Relaxed structures: Mg3Zn3S4Te2

In Mg3Zn3S4Te2, every Mg atom was replaced by Be or Ca. Each began in the structure of Mg3Zn3S4Te2, and the atoms and the lattice relaxed within its symmetry.

Ca3Zn3S4Te2 (P3m1), unstable to distortion according to a learned potential, relaxed in PBEsol:
{"group": "P3m1", "cell": {"a": 4.109, "c": 22.065}, "sites": [["Ca", "1a", 0, 0, 0.0295], ["Ca", "1a", 0, 0, 0.4717], ["Ca", "1c", "2/3", "1/3", 0.6832], ["S", "1a", 0, 0, 0.1529], ["S", "1b", "1/3", "2/3", 0.2875], ["S", "1c", "2/3", "1/3", 0.4209], ["S", "1c", "2/3", "1/3", 0.8067], ["Te", "1a", 0, 0, 0.6073], ["Te", "1b", "1/3", "2/3", 0.9542], ["Zn", "1b", "1/3", "2/3", 0.183], ["Zn", "1b", "1/3", "2/3", 0.8368], ["Zn", "1c", "2/3", "1/3", 0.3163]]}
